Relaxed structures: CrSi2

In CrSi2, every Cr atom was replaced by V or Ta. Each began in the structure of CrSi2, and the atoms and the lattice relaxed within its symmetry.

VSi2 (P6222), relaxed in PBEsol (VASP):
{"group": "P6_222", "cell": {"a": 4.526, "c": 6.319}, "sites": [["Si", "6j", 0.1632, 0.3263, 0.5], ["V", "3d", 0, 0.5, "1/6"]]}

TaSi2 (P6222), relaxed in PBEsol (VASP):
{"group": "P6_222", "cell": {"a": 4.766, "c": 6.554}, "sites": [["Si", "6j", 0.1592, 0.3184, 0.5], ["Ta", "3d", 0, 0.5, "1/6"]]}

TaSi2 (P6222), held on the lattice of CrSi2, relaxed in PBEsol (VASP):
{"group": "P6_222", "cell": {"a": 4.367, "c": 6.315}, "sites": [["Si", "6j", 0.1612, 0.3225, 0.5], ["Ta", "3d", 0, 0.5, "1/6"]]}

TaSi2 (P6222), held on the lattice of CrSi2, relaxed in LDA (ABINIT):
{"group": "P6_222", "cell": {"a": 4.333, "c": 6.268}, "sites": [["Si", "6j", 0.1613, 0.3227, 0.5], ["Ta", "3d", 0, 0.5, "1/6"]]}
